Relaxed structures: BaZnIn3

One point defect at a time was put into BaZnIn3: Ba vacancy; In-on-Ba antisite; B interstitial. The perfect cell has 25 atoms. Its lattice was held, and the atoms relaxed.

BaZnIn3 (I4mm), relaxed in r2SCAN:
{"group": "I4mm", "cell": {"a": 4.78, "c": 12.0}, "sites": [["Ba", "2a", 0, 0, 0], ["In", "2a", 0, 0, 0.6105], ["In", "4b", 0, 0.5, 0.2615], ["Zn", "2a", 0, 0, 0.3857]]}

BaZnIn3 (I4mm), relaxed in PBEsol:
{"group": "I4mm", "cell": {"a": 4.722, "c": 11.861}, "sites": [["Ba", "2a", 0, 0, 0.0004], ["In", "2a", 0, 0, 0.6096], ["In", "4b", 0, 0.5, 0.2618], ["Zn", "2a", 0, 0, 0.3856]]}

A neutral Ba vacancy in BaZnIn3 (I4mm), 25-atom cell, relaxed in r2SCAN:
{"group": "I4", "cell": {"a": 10.688, "c": 12.0}, "sites": [["Ba", "8c", 0.0994, 0.3017, 0.5011], ["In", "2a", 0, 0, 0.6116], ["In", "4b", 0, 0.5, 0.258], ["In", "8c", 0.0985, 0.2921, 0.1081], ["In", "8c", 0.0988, 0.8024, 0.7655], ["In", "8c", 0.0992, 0.802, 0.261], ["Zn", "2a", 0, 0, 0.388], ["Zn", "8c", 0.1008, 0.3019, 0.8845]]}

A neutral Ba vacancy in BaZnIn3 (I4mm), 25-atom cell, relaxed in PBEsol:
{"group": "I4", "cell": {"a": 10.559, "c": 11.861}, "sites": [["Ba", "8c", 0.0992, 0.3017, 0.5015], ["In", "2a", 0, 0, 0.6114], ["In", "4b", 0, 0.5, 0.2575], ["In", "8c", 0.0983, 0.2913, 0.1071], ["In", "8c", 0.0993, 0.8016, 0.2622], ["In", "8c", 0.0995, 0.8014, 0.7652], ["Zn", "2a", 0, 0, 0.3884], ["Zn", "8c", 0.1002, 0.3025, 0.8842]]}

A neutral In-on-Ba antisite in BaZnIn3 (I4mm), 25-atom cell, relaxed in r2SCAN:
{"group": "I4", "cell": {"a": 10.688, "c": 12.0}, "sites": [["Ba", "8c", 0.0999, 0.3006, 0.5017], ["In", "2a", 0, 0, 0.6112], ["In", "2a", 0, 0, 0.9901], ["In", "4b", 0, 0.5, 0.2593], ["In", "8c", 0.0967, 0.2923, 0.109], ["In", "8c", 0.1003, 0.801, 0.2634], ["In", "8c", 0.1005, 0.8009, 0.7625], ["Zn", "2a", 0, 0, 0.3881], ["Zn", "8c", 0.0982, 0.2996, 0.8855]]}

A neutral In-on-Ba antisite in BaZnIn3 (I4mm), 25-atom cell, relaxed in PBEsol:
{"group": "I4", "cell": {"a": 10.559, "c": 11.861}, "sites": [["Ba", "8c", 0.0998, 0.3005, 0.5022], ["In", "2a", 0, 0, 0.6108], ["In", "2a", 0, 0, 0.9902], ["In", "4b", 0, 0.5, 0.259], ["In", "8c", 0.0965, 0.2913, 0.1079], ["In", "8c", 0.1003, 0.8009, 0.2644], ["In", "8c", 0.101, 0.8005, 0.7626], ["Zn", "2a", 0, 0, 0.3885], ["Zn", "8c", 0.0978, 0.3001, 0.8852]]}

A neutral B interstitial in BaZnIn3 (I4mm), 25-atom cell, relaxed in r2SCAN:
26
Lattice="2.3899 -7.1698 6.0002 -2.3899 7.1698 6.0002 -7.1698 -2.3899 6.0002" pbc="T T T"
In -2.399 0.066 3.065
In -0.107 -2.436 3.232
Zn -4.646 0.049 4.724
B -0.775 -4.022 4.926
Ba -7.103 -2.458 6.136
Ba -2.59 -2.27 6.105
Ba -2.369 2.375 6.093
In -0.137 -4.649 7.14
In -4.824 4.775 7.345
In -4.798 -4.821 7.403
In -4.815 0.097 7.441
In -2.341 -4.811 9.125
In 0.018 -2.399 9.127
In -2.307 -0.321 9.053
In -7.282 0.053 9.064
In -4.762 -2.414 9.159
In -4.8 2.492 9.282
Zn -1.766 1.886 10.299
Zn -7.171 -2.308 10.548
Zn -2.36 -2.53 10.686
Zn -7.259 2.361 10.695
Ba -4.822 -4.848 11.892
Ba -4.704 0.026 11.876
In -7.124 -2.43 13.225
In -6.744 -0.095 14.999
In -4.78 -2.437 15.155

A neutral B interstitial in BaZnIn3 (I4mm), 25-atom cell, relaxed in PBEsol:
26
Lattice="2.3612 -7.0835 5.9305 -2.3612 7.0835 5.9305 -7.0835 -2.3612 5.9305" pbc="T T T"
In -2.377 0.06 3.028
In -0.089 -2.408 3.188
Zn -4.595 0.045 4.673
B -0.78 -3.952 4.875
Ba -2.562 -2.24 6.045
Ba -2.341 2.344 6.025
Ba -7.016 -2.436 6.073
In -0.124 -4.604 7.044
In -4.733 -4.759 7.302
In -4.767 0.097 7.343
In -4.767 4.71 7.251
In -2.289 -0.297 8.943
In -2.306 -4.749 9.02
In 0.014 -2.374 9.024
In -7.2 0.053 8.962
In -4.708 -2.385 9.057
In -4.734 2.448 9.173
Zn -1.727 1.869 10.215
Zn -7.095 -2.281 10.422
Zn -2.332 -2.493 10.559
Zn -7.166 2.329 10.57
Ba -4.646 0.024 11.742
Ba -4.766 -4.789 11.756
In -7.037 -2.41 13.06
In -6.665 -0.091 14.807
In -4.719 -2.407 14.993
